Relaxed structures: PbPd2O3

Hydrostatic pressure was applied to PbPd2O3. The atoms and the lattice relaxed at each pressure.

PbPd2O3 (Cmmm), at 4 GPa, relaxed in r2SCAN (VASP):
{"group": "Cmmm", "cell": {"a": 4.057, "b": 12.308, "c": 3.381}, "sites": [["O", "2b", 0, 0.5, 0], ["O", "4i", 0, 0.1717, 0], ["Pb", "2d", 0, 0, 0.5], ["Pd", "4i", 0, 0.3361, 0]]}

PbPd2O3 (Cmmm), at 4 GPa, relaxed in PBEsol (VASP):
{"group": "Cmmm", "cell": {"a": 3.994, "b": 12.435, "c": 3.335}, "sites": [["O", "2b", 0, 0.5, 0], ["O", "4i", 0, 0.1759, 0], ["Pb", "2d", 0, 0, 0.5], ["Pd", "4i", 0, 0.3384, 0]]}

PbPd2O3 (Cmmm), at 8 GPa, relaxed in r2SCAN (VASP):
{"group": "Cmmm", "cell": {"a": 4.066, "b": 12.22, "c": 3.254}, "sites": [["O", "2b", 0, 0.5, 0], ["O", "4i", 0, 0.1697, 0], ["Pb", "2d", 0, 0, 0.5], ["Pd", "4i", 0, 0.335, 0]]}

PbPd2O3 (Cmmm), at 8 GPa, relaxed in PBEsol (VASP):
{"group": "Cmmm", "cell": {"a": 4.055, "b": 12.175, "c": 3.177}, "sites": [["O", "2b", 0, 0.5, 0], ["O", "4i", 0, 0.1694, 0], ["Pb", "2d", 0, 0, 0.5], ["Pd", "4i", 0, 0.335, 0]]}

PbPd2O3 (Cmmm), at 12 GPa, relaxed in r2SCAN (VASP):
{"group": "Cmmm", "cell": {"a": 4.076, "b": 12.151, "c": 3.143}, "sites": [["O", "2b", 0, 0.5, 0], ["O", "4i", 0, 0.1679, 0], ["Pb", "2d", 0, 0, 0.5], ["Pd", "4i", 0, 0.3339, 0]]}

PbPd2O3 (Cmmm), at 12 GPa, relaxed in PBEsol (VASP):
{"group": "Cmmm", "cell": {"a": 4.058, "b": 12.119, "c": 3.08}, "sites": [["O", "2b", 0, 0.5, 0], ["O", "4i", 0, 0.1685, 0], ["Pb", "2d", 0, 0, 0.5], ["Pd", "4i", 0, 0.3343, 0]]}
